Trigonal Cd2SbCl from first principles

Cd2SbCl was derived from Cd2AsCl (P3m1; itself made from CdSe by substitution) by replacing As by Sb.

We optimised the atoms and lattice with plane-wave PBE in VASP, keeping the symmetry. For comparison we relaxed it with the machine-learned potential PET-OMat-S.

Computing times, on virtual CPUs of a shared server
Method | k-points | One run
PBE (VASP) | 10×10×6 | 1.8 min on 1 CPU
r2SCAN (VASP) | 10×10×6 | 6.8 min on 1 CPU
PET-OMat-S | n/a | under 1 s on 1 CPU
One run is the wall time to compute the 4-atom cell from scratch, at fixed geometry with those k-points, plus any analysis of its bands, orbitals and charges, which differs between methods.

A machine-learned potential finds that this structure, once disturbed, distorts and gains at least 64 meV per atom. The density of states is a broadened average over interpolated bands, and can be 20% or more from the value at the Fermi level itself. The Fermi velocity is from interpolated bands, which at times puts it 10 to 20% too low.

Property | Method and value
Formation energy (eV/atom) | PBE gives −0.338, PET-OMat-S gives −0.394
Volume per atom (Å³) | PBE gives 34.34, PET-OMat-S gives 34.93
Density of states at E_F (states/eV per atom) | PBE gives 0.20
Highest phonon at Γ (cm⁻¹) | PBE gives 164, PET-OMat-S gives 166
Mean Fermi velocity (10⁵ m/s) | PBE gives 4.1

It has no band gap in PBE.

At 0 K, PBE finds no imaginary vibration at the zone centre, though PET-OMat-S finds a vibration that is very soft or unstable.

{"space_group": "P3m1 (No. 156)", "abc_angstrom": [4.79, 4.79, 6.915], "angles": [90, 90, 120], "sites": [["Cl", "1a", 0, 0, 0.3796], ["Sb", "1b", 0.3333, 0.6667, 0.9096], ["Cd", "1b", 0.3333, 0.6667, 0.5106], ["Cd", "1a", 0, 0, 0.9519]]}